Tetragonal NbZnCd2 from first principles

NbZnCd2 was modelled from VCuGa2 (P4/mmm) by replacing Ga by Cd, then replacing Cu by Zn, then replacing V by Nb.

How was it computed?
The geometry is from PBEsol (Quantum ESPRESSO, 45 Ry cutoff) under symmetry constraints. Values from the machine-learned potential PET-OMat-S follow a separate relaxation.

Computing times, on virtual CPUs of a shared Intel Xeon server
Method | k-points | One run
PBEsol (Quantum ESPRESSO) | 9×9×9 | 52 s on 4 CPUs
r2SCAN (VASP) | 9×9×9 | not given
RPA@r2SCAN (VASP) | n/a | not given
PET-OMat-S | n/a | under 1 s on 1 CPU
PBEsol+DMFT (w2dynamics) | 8×8×8 | not given
One run is the wall time to compute the 4-atom cell from scratch, at fixed geometry with those k-points, plus any analysis of its bands, orbitals and charges, which differs between methods. The RPA's time for a cell covers about twenty starts of its program, on the primitive cell and several k-meshes, which count as one run. DMFT's k-points and times are for primitive cells, which can have fewer atoms, and one run covers its bands and all the iterations of its loop.

The density of states is a broadened average over interpolated bands, and can be 20% or more from the value at the Fermi level itself.

Where are the atoms?
The crystal is tetragonal (P4/mmm). Its primitive cell in fractional coordinates:
a, b, c = 4.076, 4.076, 4.226 Å; α, β, γ = 90°, 90°, 90°
Nb 0 0 0
Zn 0.5 0.5 0
Cd 0 0.5 0.5
Cd 0.5 0 0.5

What is known of its stability?
At 0 K, PET-OMat-S finds no imaginary vibration in a supercell of 32 atoms. In PBEsol it is unstable against its elements. The RPA's numerical error is about 5 meV per atom in a crystal with a clear gap and 15 in one without, or at times three times that, so it doesn't resolve smaller differences. In RPA@r2SCAN (VASP), at the PBEsol geometry and so with some strain energy, this crystal's formation energy from the elements is 0.021 eV/atom.

What does the calculation predict?
Formation energy (eV/atom): PBEsol gives 0.062, PET-OMat-S gives 0.079
Volume per atom (Å³): PBEsol gives 17.55, PET-OMat-S gives 18.63
Bulk modulus (GPa): PET-OMat-S gives 98
Density of states within 0.4 eV of E_F (states/eV per atom): PBEsol gives 0.44

It has no band gap in PBEsol, and the states at the Fermi level are mainly Nb d. Dynamical mean-field theory (PBEsol+DMFT in w2dynamics; U = 3 eV and J = 0.48 eV on Nb d) describes the paramagnet at 600 K. Such results depend on U and J. The paramagnet is a Fermi liquid. It has a mass enhancement of 1.2 and no large unscreened d moment.